Relaxed structures: HfRe2

In HfRe2, a fraction x of the Hf atoms was replaced by Zr. Every composition used one cell of 12 atoms with 4 of these sites, and the atoms and the lattice relaxed.

HfRe2 (P63/mmc), relaxed in r2SCAN (VASP):
{"group": "P6_3/mmc", "cell": {"a": 5.242, "c": 8.592}, "sites": [["Hf", "4f", "1/3", "2/3", 0.0617], ["Re", "2a", 0, 0, 0], ["Re", "6h", 0.1722, 0.3444, 0.75]]}

Hf3ZrRe8 (P3m1), relaxed in PBEsol (GPAW):
{"group": "P3m1", "cell": {"a": 5.23, "c": 8.567}, "sites": [["Hf", "1b", "1/3", "2/3", 0.4389], ["Hf", "1c", "2/3", "1/3", 0.562], ["Hf", "1c", "2/3", "1/3", 0.938], ["Re", "1a", 0, 0, 0.4996], ["Re", "1a", 0, 0, 0.9998], ["Re", "3d", 0.1716, 0.3432, 0.7495], ["Re", "3d", 0.3434, 0.1717, 0.2504], ["Zr", "1b", "1/3", "2/3", 0.0619]]}

HfZrRe4 (P63mc), relaxed in PBEsol (GPAW):
{"group": "P6_3mc", "cell": {"a": 5.235, "c": 8.574}, "sites": [["Hf", "2b", "1/3", "2/3", 0.0612], ["Re", "2a", 0, 0, 0.0006], ["Re", "6c", 0.1716, 0.3431, 0.7501], ["Zr", "2b", "1/3", "2/3", 0.438]]}

HfZr3Re8 (P3m1), relaxed in PBEsol (GPAW):
{"group": "P3m1", "cell": {"a": 5.24, "c": 8.582}, "sites": [["Hf", "1b", "1/3", "2/3", 0.0613], ["Re", "1a", 0, 0, 0.0002], ["Re", "1a", 0, 0, 0.5005], ["Re", "3d", 0.1715, 0.3429, 0.7505], ["Re", "3d", 0.3428, 0.1714, 0.2496], ["Zr", "1b", "1/3", "2/3", 0.4379], ["Zr", "1c", "2/3", "1/3", 0.5612], ["Zr", "1c", "2/3", "1/3", 0.9388]]}
